ScGaSi2O7 (C2)

ScGaSi2O7 was built from ScInSi2O7 (C2; itself made from Sc2Si2O7 by substitution) by replacing In by Ga.

How was it computed?
The geometry is from PBEsol (Quantum ESPRESSO, 50 Ry cutoff) under symmetry constraints. Single-point runs followed with the hybrid PBE0 (VASP) and mBJ (VASP). Values from the machine-learned potential MACE-MPA-0 follow a separate relaxation.

Computing times, on virtual CPUs of a shared server
Method | k-points | One run
PBEsol (Quantum ESPRESSO) | 5×5×6 | 2.3 min on 4 CPUs
mBJ (VASP) | 5×5×6 | not given
PBE0 (VASP) | 3×3×3 | not given
MACE-MPA-0 | n/a | under 1 s on 1 CPU
One run is the wall time to compute the 11-atom cell from scratch, at fixed geometry with those k-points, plus any analysis of its bands, orbitals and charges, which differs between methods.

Where are the atoms?
The crystal is monoclinic (C2). Its primitive cell in fractional coordinates:
a, b, c = 5.218, 5.218, 4.65 Å; α, β, γ = 97.28°, 97.28°, 105.32°
O 0.9037 0.5856 0.7957
O 0.4144 0.0963 0.2043
O 0.0518 0.3835 0.2175
O 0.6165 0.9482 0.7825
O 0.0407 0.9593 0.5
O 0.5946 0.6086 0.2743
O 0.3914 0.4054 0.7257
Si 0.2289 0.2271 0.4079
Si 0.7729 0.7711 0.5921
Sc 0.301 0.699 0
Ga 0.6841 0.3159 0

Sc has 6 O at 2.06 to 2.25 Å; Ga has 6 O at 1.97 to 2.05 Å; Si has 4 O at 1.62 to 1.65 Å.

What does the calculation predict?
Property | Method and value
Band gap (eV) | PBEsol gives 4.18, PBE0 gives 6.86, mBJ gives 6.07
Formation energy (eV/atom) | PBEsol gives −2.828, MACE-MPA-0 gives −2.891
Volume per atom (Å³) | PBEsol gives 10.85, MACE-MPA-0 gives 11.21
Bulk modulus (GPa) | MACE-MPA-0 gives 152
Harmonic-mean electron mass (m_e) | PBEsol gives 0.634, mBJ gives 2.323
Harmonic-mean hole mass (m_e) | PBEsol gives 2.09, mBJ gives 2.72

In PBEsol the gap is direct; the valence edge is mainly O p.

What is known of its stability?
At 0 K, MACE-MPA-0 finds no imaginary vibration at the zone centre.